Computed properties of ScGaNb2O8 (P-1)

This crystal was built from ScNbO4 (P2/c) by making a 2 + 2 superlattice of Sc and Ga (001) planes.

Method
VASP relaxed the cell in HSE06, with PBE PAW potentials (O, Sc_sv, Ga_d, Nb_sv), a 520 eV cutoff, Gaussian smearing of 0.02 eV, 25% exact exchange screened at 0.2 1/Å, and energies, forces and stresses corrected to twice the k-points along each axis by r2SCAN's change. A copy was also relaxed with r2SCAN (VASP) and the machine-learned potential MACE-MPA-0.

Computing times, on virtual CPUs of a shared Intel Xeon server
Method | k-points | One run
HSE06 (VASP) | 3×3×2 | 67 min on 16 CPUs
r2SCAN (VASP) | 4×4×2 | 3 min on 12 CPUs
LAK (VASP) | 4×4×2 | 5.7 min on 6 CPUs
HLE17 (VASP) | 4×4×2 | 6.3 min on 6 CPUs
r2SCANh (VASP) | 2×2×1 | 3.4 min on 12 CPUs
HSE06+BSE (VASP) | 4×4×2 | 30 min on 16 CPUs
MACE-MPA-0 | n/a | under 1 s on 1 CPU
One run is the wall time to compute the 24-atom cell from scratch, at fixed geometry with those k-points, plus any analysis of its bands, orbitals and charges, which differs between methods. Semilocal runs correct the energies, forces and stresses of HSE06 (VASP) for a coarse k-mesh, and a single run's time leaves them out. The time of a method with +BSE in its name includes its semilocal bands and screening, but not the run whose gap it borrows.

The HSE06 k-mesh is coarse, which can put its gap about 0.1 eV off.

Properties
Property | Method and value
Band gap (eV) | HSE06 gives 4.96, r2SCAN gives 3.75
Formation energy (eV/atom) | HSE06 gives −2.870, r2SCAN gives −3.005, MACE-MPA-0 gives −2.796
Volume per atom (Å³) | HSE06 gives 11.08, r2SCAN gives 11.16, MACE-MPA-0 gives 11.60
Bulk modulus (GPa) | MACE-MPA-0 gives 164

In HSE06 the gap is nearly direct in this ordered cell; the valence edge is mainly O p; the conduction edge is mainly Nb d. Excitons were added by the Bethe-Salpeter equation (HSE06+BSE, in VASP), on PBEsol bands moved rigidly to the gap of HSE06. A supercell's folded zone can make an indirect gap and its exciton count as direct. In tests, such excitons' binding energies lay up to 35% above those of published calculations. The ions are held still. In a polar crystal their screening weakens the real binding, at times severalfold if it is well under 1 eV. The equation's k-mesh and limited bands can put its refractive index 5% off, or 10% near the absorption edge. HSE06's gap is often 1 to 3 eV too narrow in a wide-gap crystal, and about 1 eV in a thin film, which puts the excitons too low by as much, and an index up to 15% too high. In HSE06+BSE, the lowest direct exciton's binding energy is 0.55 eV, the lowest bright exciton's energy is 4.48 eV and the mean refractive index at 589 nm is 2.33. The binding energy counts from the smallest direct gap, and that exciton is bright.

Stability
At 0 K, MACE-MPA-0 finds no imaginary vibration in a supercell of 48 atoms.

Structure
Triclinic, P-1 (No. 2), with a = 4.711 Å, b = 5.633 Å, c = 10.023 Å, α = 90.3°, β = 90.5°, γ = 90.3°
O 2i (0.239, 0.885, 0.0470), 2i (0.774, 0.120, 0.4601), 2i (0.234, 0.126, 0.7856), 2i (0.234, 0.104, 0.3013), 2i (0.259, 0.604, 0.2876), 2i (0.700, 0.385, 0.2175), 2i (0.278, 0.386, 0.5396), 2i (0.279, 0.393, 0.0293)
Ga 2i (0.000, 0.824, 0.3763)
Sc 2i (0.999, 0.178, 0.1275)
Nb 2i (0.497, 0.312, 0.3802), 2i (0.494, 0.678, 0.1300)